Y4Sc3InN8 (P2/m)

The starting structure is that of ScN (Fm-3m), with 1/2 of the Sc replaced by Y and 1/8 of the Sc replaced by In in one ordered arrangement.

Method
VASP relaxed the cell in PBEsol, with PBE PAW potentials (N, Sc_sv, Y_sv, In_d), a 520 eV cutoff, Gaussian smearing of 0.02 eV. That geometry also served for the hybrid HSE06 (VASP). A copy was also relaxed with the machine-learned potential PET-MAD-S 1.6.

Computing times, on virtual CPUs of a shared server
Method | k-points | One run
PBEsol (VASP) | 4×7×2 | 3.5 min on 2 CPUs
HSE06 (VASP) | 2×4×1 | 6.9 min on 4 CPUs
PET-MAD-S 1.6 | n/a | under 1 s on 1 CPU
One run is the wall time to compute the 16-atom cell from scratch, at fixed geometry with those k-points, plus any analysis of its bands, orbitals and charges, which differs between methods.

Structure
The crystal is monoclinic (P2/m). Its primitive cell in POSCAR format:
Y4Sc3InN8
1.0
-0.9325 0 -5.6517
0 3.3252 0
10.9931 0 -0.0003
N Sc Y In
8 3 4 1
Direct
0.1204 0 0.3676
0.8796 0 0.6324
0.1151 0.5 0.8785
0.641 0 0.8735
0.8849 0.5 0.1215
0.359 0 0.1265
0.6136 0.5 0.372
0.3864 0.5 0.628
0 0 0
0.7588 0.5 0.7534
0.2412 0.5 0.2466
0.7444 0 0.2497
0 0.5 0.5
0.2556 0 0.7503
0.5 0.5 0
0.5 0 0.5

Y has 6 N at 2.33 to 2.42 Å; Sc has 6 N at 2.27 to 2.34 Å; In has 6 N at 2.34 to 2.41 Å.

Properties
Property | Method and value
Band gap (eV) | PBEsol gives 0.33, HSE06 gives 1.40
Formation energy (eV/atom) | PBEsol gives −1.665, PET-MAD-S 1.6 gives −1.794
Volume per atom (Å³) | PBEsol gives 12.91, PET-MAD-S 1.6 gives 13.15
Bulk modulus (GPa) | PET-MAD-S 1.6 gives 165
Harmonic-mean hole mass (m_e) | PBEsol gives 0.43

In PBEsol the gap is direct; the valence edge is mainly N p; the conduction edge is mainly Y d and Sc d.

Stability
At 0 K, PET-MAD-S 1.6 finds no imaginary vibration in a supercell of 32 atoms.